Computed properties of Pd8CuSi2 (Immm)

The starting structure is a calculated one from the Alexandria database (agm005941965).

r2SCAN: meta-GGA DFT (VASP), gave the structure
PBEsol: plane-wave DFT (VASP), relaxed for itself
PET-MAD-S 1.6: machine-learned potential, relaxed for itself
TASK: meta-GGA DFT (VASP), at the r2SCAN geometry

Computing times, on virtual CPUs of a shared Intel Xeon server
Method | k-points | One run
r2SCAN (VASP) | 8×8×8 | not given
PBEsol (VASP) | 8×8×8 | not given
TASK (VASP) | 8×8×8 | not given
PET-MAD-S 1.6 | n/a | under 1 s on 1 CPU
PBEsol+DMFT (w2dynamics) | 8×8×8 | 21 min on 16 CPUs
One run is the wall time to compute the 11-atom cell from scratch, at fixed geometry with those k-points, plus any analysis of its bands, orbitals and charges, which differs between methods. DMFT's k-points and times are for primitive cells, which can have fewer atoms, and one run covers its bands and all the iterations of its loop.

TASK is a meta-GGA for band gaps, whose exchange depends strongly on the kinetic energy density, with LDA correlation. The density of states is a broadened average over interpolated bands, and can be 20% or more from the value at the Fermi level itself.

The crystal is orthorhombic (Immm). Its primitive cell in extended XYZ format, in Å:
11
Lattice="-3.9613 0 0 0 6.9031 0 1.9806 -3.4515 -5.7745" pbc="T T T"
Si 0 3.452 -2.213
Si -1.981 0 -3.562
Cu -1.981 0 0
Pd 0 2.141 0
Pd 0 4.762 0
Pd -1.981 3.452 -4.127
Pd 0 0 -1.648
Pd -1.981 4.96 -1.882
Pd 0 -1.508 -3.892
Pd -1.981 1.943 -1.882
Pd 0 1.508 -3.892

At 0 K, PET-MAD-S 1.6 finds no imaginary vibration in a supercell of 44 atoms.

Property | Method and value
Formation energy (eV/atom) | r2SCAN gives −0.410, PBEsol gives −0.443, PET-MAD-S 1.6 gives −0.422
Volume per atom (Å³) | r2SCAN gives 14.35, PBEsol gives 14.04, PET-MAD-S 1.6 gives 14.37
Bulk modulus (GPa) | PET-MAD-S 1.6 gives 165
Density of states within 0.4 eV of E_F (states/eV per atom) | r2SCAN gives 0.46, PBEsol gives 0.51, TASK gives 0.40

It has no band gap in r2SCAN, and the states at the Fermi level are mainly Pd d. Dynamical mean-field theory (PBEsol+DMFT in w2dynamics; U = 5.1 eV and J = 0.7 eV on Pd d) describes the paramagnet at 600 K. Such results depend on U and J. The paramagnet is a Fermi liquid. It has a mass enhancement of 1.0 and no large unscreened d moment.